Crystal record: CsKSBr3I3 (R3m)

CsKSBr3I3 was built from K2TeBr3I3 (R3m; itself made from Cs2PtI6 by substitution) by replacing Te by S, then replacing 50% of the K by Cs in an ordered pattern.

We optimised the atoms and lattice with plane-wave PBEsol in VASP, keeping the symmetry. We then ran the hybrid PBE0@PBE (GPAW) on the result. For comparison we relaxed it with the machine-learned potential SevenNet-l3i5+D3(BJ).

Computing times, on virtual CPUs of a shared server
Method | k-points | One run
PBEsol (VASP) | 4×4×4 | not given
r2SCAN (VASP) | 4×4×4 | not given
PBE0@PBE (GPAW) | 2×2×2 | 2 min on 2 CPUs
SevenNet-l3i5+D3(BJ) | n/a | under 1 s on 1 CPU
One run is the wall time to compute the 9-atom cell from scratch, at fixed geometry with those k-points, plus any analysis of its bands, orbitals and charges, which differs between methods.

Spin-orbit coupling is left out of the properties listed below, though the crystal holds I. The formation energy's elemental references include the Br2 molecule, the I2 molecule and the S8 molecule.

{"space_group": "R3m (No. 160, hexagonal axes)", "abc_angstrom": [7.633, 7.633, 18.838], "angles": [90, 90, 120], "sites": [["Cs", "3a", 0, 0, 0.7532], ["K", "3a", 0, 0, 0.2317], ["Br", "9b", 0.1559, 0.3117, 0.0823], ["S", "3a", 0, 0, 0.0032], ["I", "9b", 0.5017, 0.0034, 0.255]]}

S has 3 Br at 2.54 and 3 I at 2.67 Å.

At 0 K, SevenNet-l3i5+D3(BJ) finds a vibration that is very soft or unstable.

Property | Method and value
Band gap (eV) | PBEsol gives 0.66, PBE0@PBE gives 2.23
Formation energy (eV/atom) | PBEsol gives −0.895, SevenNet-l3i5+D3(BJ) gives −1.008
Volume per atom (Å³) | PBEsol gives 35.20, SevenNet-l3i5+D3(BJ) gives 36.13
Bulk modulus (GPa) | SevenNet-l3i5+D3(BJ) gives 13
Harmonic-mean hole mass (m_e) | PBEsol gives 0.83

In PBEsol the gap is indirect; the valence edge is mainly I p and Br p; the conduction edge is mainly S p and Br p.